Crystal record: AlSiSb (P-3m1)

AlSiSb was built from GaGeSb (P-3m1) by replacing Ga by Al, then replacing Ge by Si.

The geometry is from r2SCAN (VASP, 500 eV cutoff) under symmetry constraints. Single-point runs followed with MN12-L (VASP). Values from PBEsol (GPAW) and the machine-learned potential MACE-MPA-0 follow a separate relaxation.

Computing times, on virtual CPUs of a shared Intel Xeon server
Method | k-points | One run
r2SCAN (VASP) | 10×10×4 | not given
r2SCAN (GPAW) | 10×10×4 | 5.7 min on 4 CPUs
PBEsol (GPAW) | 10×10×4 | 3.8 min on 2 CPUs
r2SCAN+rVV10 (VASP) | 10×10×4 | not given
MN12-L (VASP) | 10×10×4 | not given
HSE06 (VASP) | 10×10×4 | not given
MACE-MPA-0 | n/a | under 1 s on 1 CPU
One run is the wall time to compute the 6-atom cell from scratch, at fixed geometry with those k-points, plus any analysis of its bands, orbitals and charges, which differs between methods. HSE06 (VASP) takes its exact exchange from every second k-point along each axis.

Spin-orbit coupling is left out of the properties listed below, though the crystal holds Sb. MN12-L is a nonseparable meta-GGA of the Minnesota family, fitted to molecules and solids. MN12-L typically makes a semiconductor's gap 0.8 eV too narrow. The density of states is a broadened average over interpolated bands, and can be 20% or more from the value at the Fermi level itself.

The crystal is trigonal, P-3m1 (No. 164), with a = 4.181 Å, c = 10.509 Å. Its sites are Al 2c (0, 0, 0.1226); Si 2d (1/3, 2/3, 0.4682); Sb 2d (1/3, 2/3, 0.2219).

Property | r2SCAN | PBEsol | MACE-MPA-0 | MN12-L
Band gap (eV) | 0.00 | 0.00 | n/a | 0.70
Formation energy (eV/atom) | 0.047 | 0.106 | 0.069 | n/a
Volume per atom (Å³) | 26.52 | 26.19 | 26.64 | n/a
Bulk modulus (GPa) | n/a | n/a | 57 | n/a
Density of states at E_F (states/eV per atom) | 0.03 | 0.05 | n/a | n/a

It has no band gap in r2SCAN. BLYP in the program VASP disagrees on the formation energy, giving −0.077 eV/atom. TM in the program VASP has no result, as its relaxation didn't settle in 14 steps.

At 0 K, MACE-MPA-0 finds no imaginary vibration in a supercell of 24 atoms. In r2SCAN it is unstable against its elements.